Ca2ZrPtO6 (C2/m)

Ca2ZrPtO6 was derived from Ca2TiPtO6 (C2/m; itself made from CaPtO3 by substitution) by replacing Ti by Zr.

How was it computed?
We optimised the atoms and lattice with plane-wave PBEsol in VASP, keeping the symmetry. For comparison we relaxed it with the machine-learned potential PET-OMat-S.

Computing times, on virtual CPUs of a shared server
Method | k-points | One run
PBEsol (VASP) | 11×11×4 | 2.6 min on 8 CPUs
PET-OMat-S | n/a | under 1 s on 1 CPU
One run is the wall time to compute the 10-atom cell from scratch, at fixed geometry with those k-points, plus any analysis of its bands, orbitals and charges, which differs between methods.

Spin-orbit coupling is left out of the properties listed below, though the crystal holds Pt.

Where are the atoms?
The crystal is monoclinic (C2/m). Its primitive cell in JSON:
{"lattice_angstrom": [[-0.0356, 5.0109, -1.575], [-0.0356, 5.0109, 1.575], [7.5453, 0.0667, 0.0]], "species": ["O", "O", "O", "O", "O", "O", "Ca", "Ca", "Zr", "Pt"], "fractional": [[0.6315, 0.6315, 0.9373], [0.3685, 0.3685, 0.0627], [0.3736, 0.3736, 0.4544], [0.6264, 0.6264, 0.5456], [0.9217, 0.9217, 0.7455], [0.0783, 0.0783, 0.2545], [0.2558, 0.2558, 0.7416], [0.7442, 0.7442, 0.2584], [0.0, 0.0, 0.0], [0.0, 0.0, 0.5]]}

What does the calculation predict?
Property | PBEsol | PET-OMat-S
Band gap (eV) | 1.31 | n/a
Formation energy (eV/atom) | −2.523 | n/a
Volume per atom (Å³) | 11.91 | 12.39
Bulk modulus (GPa) | n/a | 136

In PBEsol the gap is indirect; the valence edge is mainly Pt d and O p; the conduction edge is mainly Pt d and O p.

What is known of its stability?
At 0 K, PET-OMat-S finds no imaginary vibration in a supercell of 80 atoms.